Computed properties of Rb2MnHgCl6 (R-3)

The starting structure is a calculated one from the Open Quantum Materials Database.

How was it computed?
We optimised the atoms and lattice with plane-wave HSE06 in our DFT code, keeping the symmetry. For comparison we relaxed it with r2SCAN (our DFT code) and the machine-learned potential MACE-MPA-0.

Computing times, on virtual CPUs of a shared AMD EPYC server
Method | k-points | One run
HSE06 (our DFT code) | 4×4×4 | 86 s on 4 CPUs
HSE06 (VASP) | 2×2×2 | not given
r2SCAN (our DFT code) | 4×4×4 | 90 s on 1 CPU
r2SCAN+rVV10 (our DFT code) | 4×4×4 | 44 s on 1 CPU
HSE12s (VASP) | 2×2×2 | not given
MACE-MPA-0 | n/a | under 1 s on 1 CPU
PBEsol+DMFT (w2dynamics) | 6×6×6 | not given
One run is the wall time to compute the 10-atom cell from scratch, at fixed geometry with those k-points, plus any analysis of its bands, orbitals and charges, which differs between methods. Semilocal runs correct the energies, forces and stresses of HSE06 (VASP) for a coarse k-mesh, and a single run's time leaves them out. DMFT's k-points and times are for primitive cells, which can have fewer atoms, and one run covers its bands and all the iterations of its loop.

Spin-orbit coupling is left out of the properties listed below, though the crystal holds Hg. The formation energy's elemental references include antiferromagnetic fcc Mn. Bulk Rb2MnHgCl6 was computed with parallel spins. At its relaxed geometry under PBEsol, the lower of two antiparallel starts ends about 70 meV per magnetic atom lower, so the moment, gap and stability given are not the ground state's.

Where are the atoms?
data_Rb2MnHgCl6
_symmetry_space_group_name_H-M 'R-3'
_symmetry_Int_Tables_number 148
_cell_length_a 7.358
_cell_length_b 7.358
_cell_length_c 17.754
_cell_angle_alpha 90
_cell_angle_beta 90
_cell_angle_gamma 120
loop_
_atom_site_label
_atom_site_fract_x
_atom_site_fract_y
_atom_site_fract_z
Cl1 0.2153 0.3428 0.0851
Mn1 0 0 0.5
Rb1 0 0 0.2504
Hg1 0 0 0

What is known of its stability?
At 0 K, PBEsol in our DFT code finds a vibration that is very soft or unstable.

What does the calculation predict?
Method | Band gap (eV) | Formation energy (eV/atom) | Spin moment per atom (μB) | Volume per atom (Å³)
HSE06 | 1.79 | −1.541 | 0.50 | 27.75
r2SCAN | 0.70 | −1.654 | 0.50 | 27.32
MACE-MPA-0 | n/a | −1.432 | n/a | 28.05

In HSE06 the valence edge is mainly Cl p and Mn d. PBEsol in our DFT code disagrees on the band gap, giving 0.00 eV. Dynamical mean-field theory (PBEsol+DMFT in w2dynamics; U = 6.8 eV and J = 0.76 eV on Mn d; a static U of 4 eV on Cl p) describes the paramagnet at 600 K. Such results depend on U and J, and a gap is typically 0.6 eV off. The paramagnet is an insulator, whose states are 36% Mn d just below the gap and 0% just above. It has a gap of about 1.8 eV and unscreened d moments of up to 4.8 μB.